Relaxed structures: Bi3InS6

In Bi3InS6, one S atom in 24 (site 1 of 4) was replaced by F, P or Se. All runs used one cell of 40 atoms, in which the atoms and the lattice relaxed.

F substituting for S (site 1 of 4) in Bi3InS6 (Cmc21), 1 in 24, relaxed in r2SCAN:
40
Lattice="-11.0606 0 0 -5.5303 -6.9078 6.6886 5.5303 6.9302 6.7114" pbc="T T T"
S -5.53 -0.488 1.721
S -9.25 -0.458 1.919
S -1.811 -0.458 1.919
Bi 0 1.413 3.298
Bi -7.703 -1.393 3.823
Bi -3.358 -1.393 3.823
In -5.53 2.759 3.998
S 0 3.854 4.997
S -9.25 0.398 5.217
S -1.81 0.398 5.217
S -5.53 0.597 5.174
S -12.944 -3.158 5.278
S -9.177 -3.158 5.278
S -7.399 3.79 5.3
S -3.661 3.79 5.3
F -5.53 -2.744 5.372
Bi -11.061 -1.401 6.642
Bi -5.53 5.546 6.569
Bi -13.115 -5.574 7.191
Bi -9.006 -5.574 7.191
Bi -7.567 1.398 7.181
Bi -3.493 1.398 7.181
In -5.53 -2.702 7.413
In 0 4.184 7.421
S -11.061 -3.853 8.277
S -5.53 3.083 8.292
S -5.53 -0.458 8.411
S -7.407 -3.772 8.605
S -3.653 -3.772 8.605
S -9.274 -0.429 8.58
S -1.787 -0.429 8.58
S -1.864 3.163 8.717
S 1.864 3.163 8.717
Bi 0 1.289 9.839
Bi -7.626 -1.363 10.604
Bi -3.434 -1.363 10.604
In -5.53 2.767 10.699
S -5.53 0.557 11.795
S -9.286 0.429 11.947
S -1.775 0.429 11.947

F substituting for S (site 1 of 4) in Bi3InS6 (Cmc21), 1 in 24, relaxed in PBEsol:
40
Lattice="-11.0207 0 0 -5.5104 -6.817 6.5921 5.5104 6.848 6.6237" pbc="T T T"
S -5.51 -0.472 1.764
S -9.209 -0.457 1.868
S -1.812 -0.457 1.868
Bi 0 1.357 3.216
Bi -7.612 -1.36 3.759
Bi -3.409 -1.36 3.759
In -5.51 2.701 3.968
S 0 3.789 4.905
S -9.216 0.418 5.121
S -1.805 0.418 5.121
S -5.51 0.519 5.12
S -12.915 -3.14 5.235
S -9.127 -3.14 5.235
F -5.51 -2.681 5.279
S -7.383 3.712 5.263
S -3.638 3.712 5.263
Bi -11.021 -1.354 6.481
Bi -5.51 5.483 6.492
Bi -13.06 -5.458 7.062
Bi -8.981 -5.458 7.062
Bi -7.557 1.421 7.084
Bi -3.464 1.421 7.084
In -5.51 -2.636 7.329
In 0 4.138 7.316
S -11.021 -3.784 8.157
S -5.51 3.064 8.18
S -9.237 -0.44 8.424
S -5.51 -0.422 8.396
S -1.783 -0.44 8.424
S -7.397 -3.68 8.513
S -3.623 -3.68 8.513
S -1.865 3.137 8.617
S 1.865 3.137 8.617
Bi 0 1.235 9.708
Bi -7.572 -1.357 10.411
Bi -3.449 -1.357 10.411
In -5.51 2.728 10.58
S -5.51 0.514 11.686
S -9.247 0.436 11.758
S -1.774 0.436 11.758

P substituting for S (site 1 of 4) in Bi3InS6 (Cmc21), 1 in 24, spin-polarized, relaxed in r2SCAN:
40
Lattice="-11.2556 0.0978 -0.0488 -5.537 -6.884 6.6708 5.5965 6.8989 6.7347" pbc="T T T"
S -5.748 -0.511 1.727
S -1.792 -0.415 1.881
S -9.517 -0.335 1.894
Bi 0.045 1.387 3.377
Bi -3.204 -1.513 3.772
Bi -7.33 -1.153 3.821
In -5.722 2.841 4.005
P -5.596 -2.998 4.872
S -0.068 3.903 4.968
S -13.035 -3.112 5.141
S -5.749 0.611 5.113
S -1.854 0.379 5.229
S -3.794 3.788 5.247
S -9.542 0.565 5.277
S -7.59 3.826 5.332
S -9.242 -3.065 5.385
Bi -11.119 -1.286 6.717
Bi -5.636 5.597 6.715
Bi -9.174 -5.212 7.018
Bi -7.794 1.703 7.035
Bi -13.541 -5.516 7.168
Bi -3.36 1.297 7.264
In -5.532 -2.689 7.362
In -0.064 4.155 7.387
S -11.28 -3.775 8.265
S -5.551 3.115 8.276
S -5.426 -0.503 8.537
S -3.673 -3.777 8.632
S -9.417 -0.353 8.562
S -1.788 -0.415 8.62
S 1.87 3.194 8.625
S -7.449 -3.654 8.657
S -1.914 3.113 8.68
Bi -0.038 1.42 10.105
Bi -7.844 -1.497 10.389
Bi -3.646 -1.202 10.573
In -5.473 2.857 10.681
S -5.39 0.636 11.805
S -9.399 0.488 11.875
S -1.73 0.487 12.029

P substituting for S (site 1 of 4) in Bi3InS6 (Cmc21), 1 in 24, spin-polarized, relaxed in PBEsol:
40
Lattice="-10.9545 0.0397 -0.0094 -5.447 -6.7988 6.6537 5.4583 6.809 6.6735" pbc="T T T"
S -5.494 -0.466 1.805
S -1.763 -0.376 1.845
S -9.223 -0.326 1.848
Bi -0.01 1.368 3.291
Bi -3.403 -1.415 3.77
Bi -7.428 -1.314 3.796
In -5.509 2.725 4.033
P -5.482 -2.99 4.866
S -0.026 3.796 4.958
S -5.521 0.499 5.127
S -9.219 0.429 5.209
S -1.795 0.376 5.203
S -12.824 -3.107 5.266
S -9.031 -3.102 5.331
S -7.389 3.712 5.312
S -3.616 3.691 5.314
Bi -10.939 -1.317 6.635
Bi -5.483 5.495 6.614
Bi -13.018 -5.38 7.113
Bi -8.907 -5.349 7.095
Bi -7.539 1.429 7.107
Bi -3.421 1.394 7.152
In -5.453 -2.647 7.329
In -0.026 4.133 7.358
S -10.951 -3.747 8.281
S -5.475 3.06 8.291
S -5.455 -0.452 8.502
S -9.16 -0.366 8.511
S -1.782 -0.382 8.521
S 1.87 3.149 8.63
S -3.588 -3.653 8.657
S -7.326 -3.644 8.656
S -1.901 3.151 8.655
Bi -0.002 1.414 9.99
Bi -7.525 -1.392 10.422
Bi -3.432 -1.37 10.454
In -5.449 2.714 10.692
S -9.174 0.438 11.835
S -5.453 0.514 11.826
S -1.757 0.427 11.879

Se substituting for S (site 1 of 4) in Bi3InS6 (Cmc21), 1 in 24, relaxed in r2SCAN:
40
Lattice="-11.1481 0 0 -5.574 -6.9028 6.6865 5.574 6.9551 6.74" pbc="T T T"
S -5.574 -0.577 1.814
S -9.364 -0.343 1.879
S -1.784 -0.343 1.879
Bi 0 1.361 3.337
Bi -7.629 -1.257 3.804
Bi -3.519 -1.257 3.804
In -11.148 -4.12 4.035
In -5.574 2.731 4.056
Se -5.574 -3.075 4.984
S 0 3.868 5.011
S -5.574 0.47 5.066
S -13.05 -3.142 5.321
S -9.246 -3.142 5.321
S -9.351 0.434 5.255
S -1.797 0.434 5.255
S -7.446 3.728 5.36
S -3.702 3.728 5.36
Bi -11.148 -1.405 6.741
Bi -5.574 5.586 6.787
Bi -13.235 -5.396 6.998
Bi -9.061 -5.396 6.998
Bi -7.758 1.535 7.186
Bi -3.39 1.535 7.186
In 0 4.189 7.412
In -5.574 -2.662 7.491
S -11.148 -3.844 8.326
S -5.574 3.095 8.364
S -9.352 -0.411 8.587
S -1.796 -0.411 8.587
S -7.479 -3.702 8.717
S -3.669 -3.702 8.717
S -5.574 -0.49 8.654
S -1.888 3.171 8.672
S 1.888 3.171 8.672
Bi 0 1.318 10.055
Bi -7.67 -1.502 10.455
Bi -3.478 -1.502 10.455
S -9.341 0.4 11.937
S -1.807 0.4 11.937
S -5.574 0.656 11.973

Se substituting for S (site 1 of 4) in Bi3InS6 (Cmc21), 1 in 24, relaxed in PBEsol:
40
Lattice="-11.0097 0 0 -5.5048 -6.8155 6.653 5.5048 6.8362 6.6742" pbc="T T T"
S -5.505 -0.477 1.797
S -9.244 -0.363 1.84
S -1.765 -0.363 1.84
Bi 0 1.37 3.299
Bi -7.583 -1.361 3.762
Bi -3.427 -1.361 3.762
In -5.505 2.693 4.02
Se -5.505 -3.068 4.957
S 0 3.803 4.967
S -5.505 0.485 5.132
S -9.231 0.404 5.196
S -1.779 0.404 5.196
S -12.889 -3.125 5.287
S -9.13 -3.125 5.287
S -7.38 3.688 5.314
S -3.63 3.688 5.314
Bi -11.01 -1.363 6.607
Bi -5.505 5.489 6.626
Bi -13.067 -5.401 7.078
Bi -8.953 -5.401 7.078
Bi -7.567 1.421 7.114
Bi -3.442 1.421 7.114
In 0 4.14 7.37
In -5.505 -2.649 7.453
S -11.01 -3.792 8.265
S -5.505 3.048 8.275
S -9.213 -0.416 8.502
S -5.505 -0.426 8.522
S -1.796 -0.416 8.502
S -1.883 3.141 8.645
S 1.883 3.141 8.645
S -7.406 -3.669 8.681
S -3.603 -3.669 8.681
Bi 0 1.3 9.903
Bi -7.572 -1.399 10.452
Bi -3.438 -1.399 10.452
In -5.505 2.711 10.679
S -9.229 0.405 11.838
S -1.781 0.405 11.838
S -5.505 0.521 11.837
